Crystal record: SnW3Se6Te2 (Pm)

This crystal was modelled from NbW3Se6Te2 (Pm; itself made from WSe2 by substitution) by replacing Nb by Sn.

Method
The geometry is from PBE+D3(BJ) (VASP, 500 eV cutoff) under symmetry constraints.

Computing times, on virtual CPUs of a shared server
Method | k-points | One run
PBE+D3(BJ) (VASP) | 5×9×2 | 2.7 min on 4 CPUs
One run is the wall time to compute the 12-atom cell from scratch, at fixed geometry with those k-points, plus any analysis of its bands, orbitals and charges, which differs between methods.

A machine-learned potential finds that this structure, once disturbed, distorts and gains at least 33 meV per atom. The density of states is a broadened average over interpolated bands, and can be 20% or more from the value at the Fermi level itself.

Structure
The crystal is monoclinic (Pm). Its primitive cell in POSCAR format:
SnW3Se6Te2
1.0
0 -0.0692 6.1926
-3.4058 0 0
0 -12.8794 -0.0163
Se Sn Te W
6 1 2 3
Direct
0.3268 0 0.8671
0.1904 0.5 0.3868
0.3296 0 0.6148
0.6388 0 0.3916
0.8327 0.5 0.6188
0.6461 0 0.127
0.8499 0.5 0.2601
0.1999 0.5 0.1089
0.825 0.5 0.8837
0.1652 0.5 0.7417
0.3425 0 0.2588
0.6527 0 0.7408

Properties
Property | PBE+D3(BJ)
Formation energy (eV/atom) | −0.200
Volume per atom (Å³) | 22.64
Density of states within 0.4 eV of E_F (states/eV per atom) | 0.26

It has no band gap in PBE+D3(BJ), and the states at the Fermi level are mainly W d and Se p.